Relaxed structures: PdCuZn2

In PdCuZn2, one Pd atom in 8 was replaced by Ag, In or Pt. All runs used one cell of 32 atoms, in which the atoms and the lattice relaxed.

PdCuZn2 (P4/mmm), relaxed in r2SCAN (our DFT code):
{"group": "P4/mmm", "cell": {"a": 3.85, "c": 3.585}, "sites": [["Cu", "1c", 0.5, 0.5, 0], ["Pd", "1a", 0, 0, 0], ["Zn", "2e", 0, 0.5, 0.5]]}

PdCuZn2 (P4/mmm), relaxed in PBEsol (our DFT code):
{"group": "P4/mmm", "cell": {"a": 3.822, "c": 3.584}, "sites": [["Cu", "1c", 0.5, 0.5, 0], ["Pd", "1a", 0, 0, 0], ["Zn", "2e", 0, 0.5, 0.5]]}

PdCuZn2 (P4/mmm), relaxed in BEEF-vdW (VASP):
{"group": "P4/mmm", "cell": {"a": 3.948, "c": 3.649}, "sites": [["Cu", "1c", 0.5, 0.5, 0], ["Pd", "1a", 0, 0, 0], ["Zn", "2e", 0, 0.5, 0.5]]}

PdCuZn2 (P4/mmm), relaxed in r2SCAN+D3(BJ)-ATM (our DFT code):
{"group": "P4/mmm", "cell": {"a": 3.837, "c": 3.574}, "sites": [["Cu", "1c", 0.5, 0.5, 0], ["Pd", "1a", 0, 0, 0], ["Zn", "2e", 0, 0.5, 0.5]]}

PdCuZn2 (P4/mmm), relaxed in HSE03 (our DFT code) (doubtful: it relaxed to a cell whose proportions differ from the given one's by over 8%):
{"group": "P4/mmm", "cell": {"a": 4.005, "c": 3.433}, "sites": [["Cu", "1c", 0.5, 0.5, 0], ["Pd", "1a", 0, 0, 0], ["Zn", "2e", 0, 0.5, 0.5]]}

PdCuZn2 (P4/mmm), relaxed in HSE06 (our DFT code) (doubtful: it relaxed to a cell whose proportions differ from the given one's by over 8%):
{"group": "P4/mmm", "cell": {"a": 4.006, "c": 3.423}, "sites": [["Cu", "1c", 0.5, 0.5, 0], ["Pd", "1a", 0, 0, 0], ["Zn", "2e", 0, 0.5, 0.5]]}

Ag substituting for Pd in PdCuZn2 (P4/mmm), 1 in 8, relaxed in r2SCAN (our DFT code):
{"group": "I4/mmm", "cell": {"a": 7.725, "c": 14.353}, "sites": [["Ag", "2a", 0, 0, 0], ["Cu", "8f", 0.25, 0.25, 0.25], ["Cu", "8h", 0.2498, 0.2498, 0.5], ["Pd", "2b", 0, 0, 0.5], ["Pd", "4c", 0, 0.5, 0], ["Pd", "4d", 0, 0.5, 0.25], ["Pd", "4e", 0, 0, 0.25], ["Zn", "16n", 0, 0.2494, 0.3754], ["Zn", "16n", 0, 0.2531, 0.1272]]}

Ag substituting for Pd in PdCuZn2 (P4/mmm), 1 in 8, relaxed in PBEsol (our DFT code):
{"group": "I4/mmm", "cell": {"a": 7.666, "c": 14.354}, "sites": [["Ag", "2a", 0, 0, 0], ["Cu", "8f", 0.25, 0.25, 0.25], ["Cu", "8h", 0.2499, 0.2499, 0.5], ["Pd", "2b", 0, 0, 0.5], ["Pd", "4c", 0, 0.5, 0], ["Pd", "4d", 0, 0.5, 0.25], ["Pd", "4e", 0, 0, 0.2502], ["Zn", "16n", 0, 0.2495, 0.3754], ["Zn", "16n", 0, 0.2528, 0.127]]}

Ag substituting for Pd in PdCuZn2 (P4/mmm), 1 in 8, relaxed in BEEF-vdW (VASP):
{"group": "I4/mmm", "cell": {"a": 7.909, "c": 14.669}, "sites": [["Ag", "2a", 0, 0, 0], ["Cu", "8f", 0.25, 0.25, 0.25], ["Cu", "8h", 0.2496, 0.2496, 0.5], ["Pd", "2b", 0, 0, 0.5], ["Pd", "4c", 0, 0.5, 0], ["Pd", "4d", 0, 0.5, 0.25], ["Pd", "4e", 0, 0, 0.25], ["Zn", "16n", 0, 0.2493, 0.3753], ["Zn", "16n", 0, 0.2533, 0.1273]]}

Ag substituting for Pd in PdCuZn2 (P4/mmm), 1 in 8, relaxed in r2SCAN+D3(BJ)-ATM (our DFT code):
{"group": "I4/mmm", "cell": {"a": 7.697, "c": 14.318}, "sites": [["Ag", "2a", 0, 0, 0], ["Cu", "8f", 0.25, 0.25, 0.25], ["Cu", "8h", 0.2498, 0.2498, 0.5], ["Pd", "2b", 0, 0, 0.5], ["Pd", "4c", 0, 0.5, 0], ["Pd", "4d", 0, 0.5, 0.25], ["Pd", "4e", 0, 0, 0.2499], ["Zn", "16n", 0, 0.2494, 0.3753], ["Zn", "16n", 0, 0.253, 0.127]]}

Ag substituting for Pd in PdCuZn2 (P4/mmm), 1 in 8, relaxed in HSE06 (our DFT code):
{"group": "I4/mmm", "cell": {"a": 7.824, "c": 14.451}, "sites": [["Ag", "2a", 0, 0, 0], ["Cu", "8f", 0.25, 0.25, 0.25], ["Cu", "8h", 0.2499, 0.2499, 0.5], ["Pd", "2b", 0, 0, 0.5], ["Pd", "4c", 0, 0.5, 0], ["Pd", "4d", 0, 0.5, 0.25], ["Pd", "4e", 0, 0, 0.25], ["Zn", "16n", 0, 0.2492, 0.3754], ["Zn", "16n", 0, 0.2536, 0.1276]]}

In substituting for Pd in PdCuZn2 (P4/mmm), 1 in 8, relaxed in r2SCAN (our DFT code):
{"group": "I4/mmm", "cell": {"a": 7.79, "c": 14.303}, "sites": [["Cu", "8f", 0.25, 0.25, 0.25], ["Cu", "8h", 0.25, 0.25, 0.5], ["In", "2a", 0, 0, 0], ["Pd", "2b", 0, 0, 0.5], ["Pd", "4c", 0, 0.5, 0], ["Pd", "4d", 0, 0.5, 0.25], ["Pd", "4e", 0, 0, 0.2513], ["Zn", "16n", 0, 0.2487, 0.3759], ["Zn", "16n", 0, 0.2573, 0.1304]]}

In substituting for Pd in PdCuZn2 (P4/mmm), 1 in 8, relaxed in PBEsol (our DFT code):
{"group": "I4/mmm", "cell": {"a": 7.738, "c": 14.276}, "sites": [["Cu", "8f", 0.25, 0.25, 0.25], ["Cu", "8h", 0.2497, 0.2497, 0.5], ["In", "2a", 0, 0, 0], ["Pd", "2b", 0, 0, 0.5], ["Pd", "4c", 0, 0.5, 0], ["Pd", "4d", 0, 0.5, 0.25], ["Pd", "4e", 0, 0, 0.2511], ["Zn", "16n", 0, 0.2487, 0.3757], ["Zn", "16n", 0, 0.2572, 0.1302]]}

In substituting for Pd in PdCuZn2 (P4/mmm), 1 in 8, relaxed in BEEF-vdW (VASP):
{"group": "I4/mmm", "cell": {"a": 7.971, "c": 14.641}, "sites": [["Cu", "8f", 0.25, 0.25, 0.25], ["Cu", "8h", 0.2495, 0.2495, 0.5], ["In", "2a", 0, 0, 0], ["Pd", "2b", 0, 0, 0.5], ["Pd", "4c", 0, 0.5, 0], ["Pd", "4d", 0, 0.5, 0.25], ["Pd", "4e", 0, 0, 0.2513], ["Zn", "16n", 0, 0.2486, 0.3758], ["Zn", "16n", 0, 0.2578, 0.1304]]}

In substituting for Pd in PdCuZn2 (P4/mmm), 1 in 8, relaxed in r2SCAN+D3(BJ)-ATM (our DFT code):
{"group": "I4/mmm", "cell": {"a": 7.758, "c": 14.279}, "sites": [["Cu", "8f", 0.25, 0.25, 0.25], ["Cu", "8h", 0.2499, 0.2499, 0], ["In", "2a", 0, 0, 0], ["Pd", "2b", 0, 0, 0.5], ["Pd", "4c", 0, 0.5, 0], ["Pd", "4d", 0, 0.5, 0.25], ["Pd", "4e", 0, 0, 0.2514], ["Zn", "16n", 0, 0.2487, 0.3759], ["Zn", "16n", 0, 0.2571, 0.1303]]}

In substituting for Pd in PdCuZn2 (P4/mmm), 1 in 8, relaxed in HSE06 (our DFT code):
{"group": "I4/mmm", "cell": {"a": 7.909, "c": 14.331}, "sites": [["Cu", "8f", 0.25, 0.25, 0.25], ["Cu", "8h", 0.2493, 0.2493, 0], ["In", "2a", 0, 0, 0], ["Pd", "2b", 0, 0, 0.5], ["Pd", "4c", 0, 0.5, 0], ["Pd", "4d", 0, 0.5, 0.25], ["Pd", "4e", 0, 0, 0.2513], ["Zn", "16n", 0, 0.2483, 0.3761], ["Zn", "16n", 0, 0.258, 0.1308]]}

Pt substituting for Pd in PdCuZn2 (P4/mmm), 1 in 8, relaxed in r2SCAN (our DFT code):
{"group": "I4/mmm", "cell": {"a": 7.694, "c": 14.376}, "sites": [["Cu", "8f", 0.25, 0.25, 0.25], ["Cu", "8h", 0.2496, 0.2496, 0], ["Pd", "2b", 0, 0, 0.5], ["Pd", "4c", 0, 0.5, 0], ["Pd", "4d", 0, 0.5, 0.25], ["Pd", "4e", 0, 0, 0.2513], ["Pt", "2a", 0, 0, 0], ["Zn", "16n", 0, 0.2497, 0.1254], ["Zn", "16n", 0, 0.2503, 0.3751]]}

Pt substituting for Pd in PdCuZn2 (P4/mmm), 1 in 8, relaxed in PBEsol (our DFT code):
{"group": "I4/mmm", "cell": {"a": 7.632, "c": 14.395}, "sites": [["Cu", "8f", 0.25, 0.25, 0.25], ["Cu", "8h", 0.2496, 0.2496, 0], ["Pd", "2b", 0, 0, 0.5], ["Pd", "4c", 0, 0.5, 0], ["Pd", "4d", 0, 0.5, 0.25], ["Pd", "4e", 0, 0, 0.2512], ["Pt", "2a", 0, 0, 0], ["Zn", "16n", 0, 0.2498, 0.1254], ["Zn", "16n", 0, 0.2503, 0.3751]]}

Pt substituting for Pd in PdCuZn2 (P4/mmm), 1 in 8, relaxed in BEEF-vdW (VASP):
{"group": "I4/mmm", "cell": {"a": 7.878, "c": 14.66}, "sites": [["Cu", "8f", 0.25, 0.25, 0.25], ["Cu", "8h", 0.2495, 0.2495, 0], ["Pd", "2b", 0, 0, 0.5], ["Pd", "4c", 0, 0.5, 0], ["Pd", "4d", 0, 0.5, 0.25], ["Pd", "4e", 0, 0, 0.2513], ["Pt", "2a", 0, 0, 0], ["Zn", "16n", 0, 0.2495, 0.1253], ["Zn", "16n", 0, 0.2502, 0.3752]]}

Pt substituting for Pd in PdCuZn2 (P4/mmm), 1 in 8, relaxed in r2SCAN+D3(BJ)-ATM (our DFT code):
{"group": "I4/mmm", "cell": {"a": 7.67, "c": 14.332}, "sites": [["Cu", "8f", 0.25, 0.25, 0.25], ["Cu", "8h", 0.2497, 0.2497, 0], ["Pd", "2b", 0, 0, 0.5], ["Pd", "4c", 0, 0.5, 0], ["Pd", "4d", 0, 0.5, 0.25], ["Pd", "4e", 0, 0, 0.2513], ["Pt", "2a", 0, 0, 0], ["Zn", "16n", 0, 0.2498, 0.1254], ["Zn", "16n", 0, 0.2503, 0.3751]]}

Pt substituting for Pd in PdCuZn2 (P4/mmm), 1 in 8, relaxed in HSE03 (our DFT code):
{"group": "I4/mmm", "cell": {"a": 7.975, "c": 13.859}, "sites": [["Cu", "8f", 0.25, 0.25, 0.25], ["Cu", "8h", 0.2492, 0.2492, 0], ["Pd", "2b", 0, 0, 0.5], ["Pd", "4c", 0, 0.5, 0], ["Pd", "4d", 0, 0.5, 0.25], ["Pd", "4e", 0, 0, 0.2517], ["Pt", "2a", 0, 0, 0], ["Zn", "16n", 0, 0.2494, 0.1253], ["Zn", "16n", 0, 0.2505, 0.3752]]}

Pt substituting for Pd in PdCuZn2 (P4/mmm), 1 in 8, relaxed in HSE06 (our DFT code):
{"group": "I4/mmm", "cell": {"a": 7.972, "c": 13.837}, "sites": [["Cu", "8f", 0.25, 0.25, 0.25], ["Cu", "8h", 0.2492, 0.2492, 0], ["Pd", "2b", 0, 0, 0.5], ["Pd", "4c", 0, 0.5, 0], ["Pd", "4d", 0, 0.5, 0.25], ["Pd", "4e", 0, 0, 0.2517], ["Pt", "2a", 0, 0, 0], ["Zn", "16n", 0, 0.2494, 0.1253], ["Zn", "16n", 0, 0.2505, 0.3752]]}
